Relaxed structures: InAlO3

One point defect at a time was put into InAlO3: In vacancy; Al interstitial. The perfect cell has 35 atoms. Its lattice was held, and the atoms relaxed.

A neutral In vacancy in InAlO3 (R3m), 35-atom cell, spin-polarized, relaxed in PBE (VASP):
{"group": "R3", "cell": {"a": 8.669, "c": 18.15}, "sites": [["Al", "3a", 0, 0, 0.1204], ["Al", "9b", 0.0484, 0.2338, 0.7914], ["Al", "9b", 0.1414, 0.7072, 0.1224], ["In", "9b", 0.051, 0.2421, 0.2885], ["In", "9b", 0.1385, 0.7157, 0.6208], ["O", "3a", 0, 0, 0.0172], ["O", "3a", 0, 0, 0.2247], ["O", "3a", 0, 0, 0.4571], ["O", "9b", 0.0466, 0.2379, 0.8941], ["O", "9b", 0.048, 0.2391, 0.1221], ["O", "9b", 0.0564, 0.2729, 0.6915], ["O", "9b", 0.1282, 0.722, 0.223], ["O", "9b", 0.1435, 0.7132, 0.0182], ["O", "9b", 0.1482, 0.7158, 0.4545]]}

A neutral Al interstitial in InAlO3 (R3m), 35-atom cell, relaxed in PBE (VASP):
{"group": "R3", "cell": {"a": 8.669, "c": 18.15}, "sites": [["Al", "3a", 0, 0, 0.4126], ["Al", "3a", 0, 0, 0.983], ["Al", "9b", 0.0475, 0.2554, 0.6533], ["Al", "9b", 0.1228, 0.7071, 0.9738], ["In", "3a", 0, 0, 0.5455], ["In", "9b", 0.0534, 0.2426, 0.1446], ["In", "9b", 0.1478, 0.7193, 0.482], ["O", "3a", 0, 0, 0.0899], ["O", "3a", 0, 0, 0.3111], ["O", "3a", 0, 0, 0.8781], ["O", "9b", 0.0501, 0.242, 0.7535], ["O", "9b", 0.0507, 0.4348, 0.2191], ["O", "9b", 0.0629, 0.2357, 0.9888], ["O", "9b", 0.1345, 0.7089, 0.8737], ["O", "9b", 0.1378, 0.694, 0.0771], ["O", "9b", 0.1528, 0.7073, 0.3115]]}
